Relaxed structures: BaY3Ru

Films of BaY3Ru with (001) faces were cut to different thicknesses. Each has the bulk's composition, and bare surfaces. Indices refer to the conventional cell of the ordered crystal (Pmma). The in-plane lattice was held at the bulk's, and all atoms relaxed.

BaY3Ru (Pmma), relaxed in PBEsol:
{"group": "Pmma", "cell": {"a": 6.083, "b": 7.82, "c": 6.627}, "sites": [["Ba", "2e", 0.25, 0, 0.3146], ["Ru", "2b", 0, 0.5, 0], ["Y", "2f", 0.25, 0.5, 0.3432], ["Y", "4k", 0.25, 0.2586, 0.8253]]}

BaY3Ru (Pmma), relaxed in r2SCAN+SOC:
{"group": "Pmma", "cell": {"a": 6.239, "b": 7.992, "c": 6.764}, "sites": [["Ba", "2e", 0.25, 0, 0.3102], ["Ru", "2b", 0, 0.5, 0], ["Y", "2f", 0.25, 0.5, 0.3388], ["Y", "4k", 0.25, 0.2653, 0.8263]]}

The (001) surface of BaY3Ru (Pmma), 6.6 Å film, relaxed in r2SCAN:
10
Lattice="6.2396 0 0 0 7.9931 0 0 0 17.549" pbc="T T F"
Ba 4.68 0 6.121
Y 4.68 3.997 6.631
Y 1.56 2.003 7.809
Y 1.56 5.99 7.809
Ru 0 3.997 8.774
Ru 3.12 3.997 8.774
Y 4.68 2.003 9.74
Y 4.68 5.99 9.74
Y 1.56 3.997 10.918
Ba 1.56 0 11.428

The (001) surface of BaY3Ru (Pmma), 6.6 Å film, relaxed in PBEsol:
10
Lattice="6.0829 0 0 0 7.8203 0 0 0 17.549" pbc="T T F"
Ba 4.562 0 6.2
Y 4.562 3.91 6.628
Y 1.521 1.921 7.806
Y 1.521 5.9 7.806
Ru 0 3.91 8.774
Ru 3.041 3.91 8.774
Y 4.562 1.921 9.743
Y 4.562 5.9 9.743
Y 1.521 3.91 10.921
Ba 1.521 0 11.349

The (001) surface of BaY3Ru (Pmma), 6.6 Å film, relaxed in r2SCAN+SOC:
10
Lattice="6.2401 0 0 0 7.9926 0 0 0 17.549" pbc="T T F"
Ba 4.68 0 6.121
Y 4.68 3.996 6.631
Y 1.56 2.002 7.808
Y 1.56 5.99 7.808
Ru 0 3.996 8.774
Ru 3.12 3.996 8.774
Y 4.68 2.002 9.741
Y 4.68 5.99 9.741
Y 1.56 3.996 10.918
Ba 1.56 0 11.428

The (001) surface of BaY3Ru (Pmma), 13.3 Å film, relaxed in r2SCAN:
20
Lattice="6.2396 0 0 0 7.9931 0 0 0 24.176" pbc="T T F"
Ba 4.68 0 6.121
Y 4.68 3.997 6.666
Y 1.56 2.101 7.657
Y 1.56 5.893 7.657
Ru 0.016 3.997 8.808
Ru 3.104 3.997 8.808
Y 4.68 2.014 9.809
Y 4.68 5.979 9.809
Ba 1.56 0 10.842
Y 1.56 3.997 11.112
Y 4.68 3.997 13.064
Ba 4.68 0 13.334
Y 1.56 2.014 14.367
Y 1.56 5.979 14.367
Ru 3.136 3.997 15.368
Ru 6.224 3.997 15.368
Y 4.68 2.101 16.519
Y 4.68 5.893 16.519
Y 1.56 3.997 17.51
Ba 1.56 0 18.055

The (001) surface of BaY3Ru (Pmma), 13.3 Å film, relaxed in PBEsol:
20
Lattice="6.0829 0 0 0 7.8203 0 0 0 24.176" pbc="T T F"
Ba 4.562 0 6.242
Y 4.562 3.91 6.739
Y 1.521 2.009 7.737
Y 1.521 5.811 7.737
Ru 0.015 3.91 8.879
Ru 3.026 3.91 8.879
Y 4.562 1.924 9.862
Y 4.562 5.897 9.862
Ba 1.521 0 10.89
Y 1.521 3.91 11.169
Y 4.562 3.91 13.007
Ba 4.562 0 13.286
Y 1.521 1.924 14.314
Y 1.521 5.897 14.314
Ru 3.056 3.91 15.297
Ru 6.068 3.91 15.297
Y 4.562 2.009 16.439
Y 4.562 5.811 16.439
Y 1.521 3.91 17.437
Ba 1.521 0 17.934

The (001) surface of BaY3Ru (Pmma), 13.3 Å film, relaxed in r2SCAN+SOC:
20
Lattice="6.2401 0 0 0 7.9926 0 0 0 24.176" pbc="T T F"
Ba 4.68 0 6.121
Y 4.68 3.996 6.666
Y 1.56 2.1 7.657
Y 1.56 5.893 7.657
Ru 0.016 3.996 8.808
Ru 3.104 3.996 8.808
Y 4.68 2.013 9.809
Y 4.68 5.98 9.809
Ba 1.56 0 10.842
Y 1.56 3.996 11.113
Y 4.68 3.996 13.063
Ba 4.68 0 13.334
Y 1.56 2.013 14.367
Y 1.56 5.98 14.367
Ru 3.136 3.996 15.368
Ru 6.224 3.996 15.368
Y 4.68 2.1 16.519
Y 4.68 5.893 16.519
Y 1.56 3.996 17.51
Ba 1.56 0 18.054

The (001) surface of BaY3Ru (Pmma), 19.9 Å film, relaxed in r2SCAN:
30
Lattice="6.2396 0 0 0 7.9931 0 0 0 30.8029" pbc="T T F"
Ba 4.68 0 6.091
Y 4.68 3.997 6.579
Y 1.56 2.096 7.585
Y 1.56 5.897 7.585
Ru 0.01 3.997 8.722
Ru 3.109 3.997 8.722
Y 4.68 2.028 9.76
Y 4.68 5.965 9.76
Ba 1.56 0 10.789
Y 1.56 3.997 11.013
Y 4.68 3.997 13.093
Ba 4.68 0 13.303
Y 1.56 2.112 14.248
Y 1.56 5.881 14.248
Ru 0 3.997 15.401
Ru 3.12 3.997 15.401
Y 4.68 2.112 16.555
Y 4.68 5.881 16.555
Ba 1.56 0 17.5
Y 1.56 3.997 17.71
Y 4.68 3.997 19.79
Ba 4.68 0 20.014
Y 1.56 2.028 21.043
Y 1.56 5.965 21.043
Ru 3.13 3.997 22.081
Ru 6.229 3.997 22.081
Y 4.68 2.096 23.218
Y 4.68 5.897 23.218
Y 1.56 3.997 24.224
Ba 1.56 0 24.712

The (001) surface of BaY3Ru (Pmma), 19.9 Å film, relaxed in PBEsol:
30
Lattice="6.0829 0 0 0 7.8203 0 0 0 30.8029" pbc="T T F"
Ba 4.562 0 6.273
Y 4.562 3.91 6.72
Y 1.521 2.004 7.735
Y 1.521 5.816 7.735
Ru 0.011 3.91 8.86
Ru 3.03 3.91 8.86
Y 4.562 1.941 9.887
Y 4.562 5.879 9.887
Ba 1.521 0 10.901
Y 1.521 3.91 11.142
Y 4.562 3.91 13.114
Ba 4.562 0 13.31
Y 1.521 2.011 14.271
Y 1.521 5.809 14.271
Ru 0 3.91 15.401
Ru 3.041 3.91 15.401
Y 4.562 2.011 16.532
Y 4.562 5.809 16.532
Ba 1.521 0 17.493
Y 1.521 3.91 17.689
Y 4.562 3.91 19.661
Ba 4.562 0 19.902
Y 1.521 1.941 20.916
Y 1.521 5.879 20.916
Ru 3.053 3.91 21.943
Ru 6.072 3.91 21.943
Y 4.562 2.004 23.068
Y 4.562 5.816 23.068
Y 1.521 3.91 24.083
Ba 1.521 0 24.529

The (001) surface of BaY3Ru (Pmma), 19.9 Å film, relaxed in r2SCAN+SOC:
30
Lattice="6.2401 0 0 0 7.9926 0 0 0 30.8029" pbc="T T F"
Ba 4.68 0 6.09
Y 4.68 3.996 6.579
Y 1.56 2.095 7.585
Y 1.56 5.897 7.585
Ru 0.011 3.996 8.722
Ru 3.11 3.996 8.722
Y 4.68 2.028 9.76
Y 4.68 5.965 9.76
Ba 1.56 0 10.789
Y 1.56 3.996 11.013
Y 4.68 3.996 13.093
Ba 4.68 0 13.304
Y 1.56 2.111 14.248
Y 1.56 5.881 14.248
Ru 0 3.996 15.401
Ru 3.12 3.996 15.401
Y 4.68 2.111 16.555
Y 4.68 5.881 16.555
Ba 1.56 0 17.499
Y 1.56 3.996 17.71
Y 4.68 3.996 19.789
Ba 4.68 0 20.014
Y 1.56 2.028 21.042
Y 1.56 5.965 21.042
Ru 3.131 3.996 22.081
Ru 6.23 3.996 22.081
Y 4.68 2.095 23.218
Y 4.68 5.897 23.218
Y 1.56 3.996 24.224
Ba 1.56 0 24.713
